HfZn3 (P4/mmm)

HfZn3 was modelled from TaZn3 (P4/mmm) by replacing Ta by Hf.

Method
r2SCAN: meta-GGA DFT (our DFT code), gave the structure
HSE06: hybrid DFT (our DFT code), relaxed for itself

Computing times, on virtual CPUs of a shared AMD EPYC server
Method | k-points | One run
r2SCAN (our DFT code) | 13×13×5 | 36 s on 1 CPU
r2SCAN+SOC (our DFT code) | 13×13×5 | 60 s on 2 CPUs
HSEsol+SOC (our DFT code) | 11×11×4 | 67 s on 12 CPUs
HSE06 (our DFT code) | 11×11×4 | 30 s on 4 CPUs
One run is the wall time to compute the 4-atom cell from scratch, at fixed geometry with those k-points, plus any analysis of its bands, orbitals and charges, which differs between methods.

The plasma energy is the unscreened one, from the bands' slopes on the Fermi surface, which was sampled on a fine grid of its own, and not on the k-mesh. It is not the plasmon's energy, which is shifted by transitions between bands. Among metals that have been measured, Drude fits to optical data mostly come within 10% of such values for simple and noble metals. They are up to about 40% lower for transition metals and their compounds, and lower still for strongly correlated ones. The mean over directions is a root mean square. Spin-orbit coupling can matter with Hf: in tests on metals with 5d elements, it lowered the plasma energy by 5% typically and 17% at most. The product ρλ of resistivity and mean free path follows from the Fermi surface alone, which was sampled on a fine grid of its own, and not on the k-mesh. It assumes one mean free path λ for all electrons, and gives neither ρ nor λ by itself. The smaller it is, the less resistivity a thin film's or wire's surfaces add. As a guide to real films it is rough: among metals that have been measured, fits to resistivity against thickness match it for some, and are larger for most, at times tenfold. The mean over directions is a harmonic one. Spin-orbit coupling can matter with Hf: in tests on W and Pt, it raised ρλ by 10 to 25%. HSE06 tends to make a metal's bands too wide and its moments too large, so a GGA is often nearer to measurement.

Structure
Tetragonal, P4/mmm (No. 123), with a = 2.971 Å, c = 7.158 Å
Zn 1b (0, 0, 1/2), 2h (1/2, 1/2, 0.276)
Hf 1a (0, 0, 0)

Properties
Property | r2SCAN | HSE06
Formation energy (eV/atom) | −0.136 | −0.109
Volume per atom (Å³) | 15.80 | 16.47
Drude plasma energy (mean over directions), in eV | 6.17 | n/a
Resistivity times mean free path, ρλ (mean over directions), in 10⁻¹⁶ Ω m² | 10.3 | n/a

It has no band gap in r2SCAN, and the states at the Fermi level are mainly Hf d. It has none in HSEsol+SOC or HSE06 either. Local-orbital LDA in the program SIESTA disagrees on the volume per atom, giving 14.38 Å³. The machine-learned potential SevenNet-0 has no result, as it relaxes the crystal to another structure.

Stability
At 0 K, PBEsol in our DFT code finds an imaginary vibration in a supercell of 576 atoms, which may only come from too few k-points, though PBEsol in the program GPAW finds no imaginary vibration at the zone centre.